Relaxed structures: CoFe

Films of CoFe with (110) faces were cut to different thicknesses. Each has the bulk's composition, and bare surfaces. The in-plane lattice was held at the bulk's, and all atoms relaxed.

CoFe (Pm-3m), relaxed in PBEsol (GPAW) (doubtful):
{"group": "Pm-3m", "cell": {"a": 2.733}, "sites": [["Co", "1b", 0.5, 0.5, 0.5], ["Fe", "1a", 0, 0, 0]]}

The (110) surface of CoFe (Pm-3m), 3.9 Å film, relaxed in PBEsol (GPAW) (doubtful):
4
Lattice="2.7334 0 0 0 3.8656 0 0 0 14.9274" pbc="T T F"
Fe 0 1.933 6.325
Co 1.367 0 6.738
Co 1.367 1.933 8.189
Fe 0 0 8.603

The (110) surface of CoFe (Pm-3m), 7.7 Å film, relaxed in PBEsol (GPAW) (doubtful):
8
Lattice="2.7334 0 0 0 3.8656 0 0 0 18.7822" pbc="T T F"
Fe 0 1.933 6.221
Co 1.367 0 6.658
Co 1.367 1.933 8.094
Fe 0 0 8.674
Fe 0 1.933 10.109
Co 1.367 0 10.688
Co 1.367 1.933 12.124
Fe 0 0 12.562

The (110) surface of CoFe (Pm-3m), 11.6 Å film, relaxed in PBEsol (GPAW) (doubtful):
12
Lattice="2.7334 0 0 0 3.8656 0 0 0 22.637" pbc="T T F"
Fe 0 1.933 6.136
Co 1.367 0 6.584
Co 1.367 1.933 8.005
Fe 0 0 8.595
Fe 0 1.933 10.02
Co 1.367 0 10.6
Co 1.367 1.933 12.037
Fe 0 0 12.617
Fe 0 1.933 14.042
Co 1.367 0 14.632
Co 1.367 1.933 16.053
Fe 0 0 16.501

The (110) surface of CoFe (Pm-3m), 15.4 Å film, relaxed in PBEsol (GPAW) (doubtful):
16
Lattice="2.7334 0 0 0 3.8656 0 0 0 26.4918" pbc="T T F"
Fe 0 1.933 6.05
Co 1.367 0 6.498
Co 1.367 1.933 7.919
Fe 0 0 8.513
Fe 0 1.933 9.936
Co 1.367 0 10.52
Co 1.367 1.933 11.945
Fe 0 0 12.537
Fe 0 1.933 13.954
Co 1.367 0 14.547
Co 1.367 1.933 15.971
Fe 0 0 16.555
Fe 0 1.933 17.979
Co 1.367 0 18.573
Co 1.367 1.933 19.994
Fe 0 0 20.441
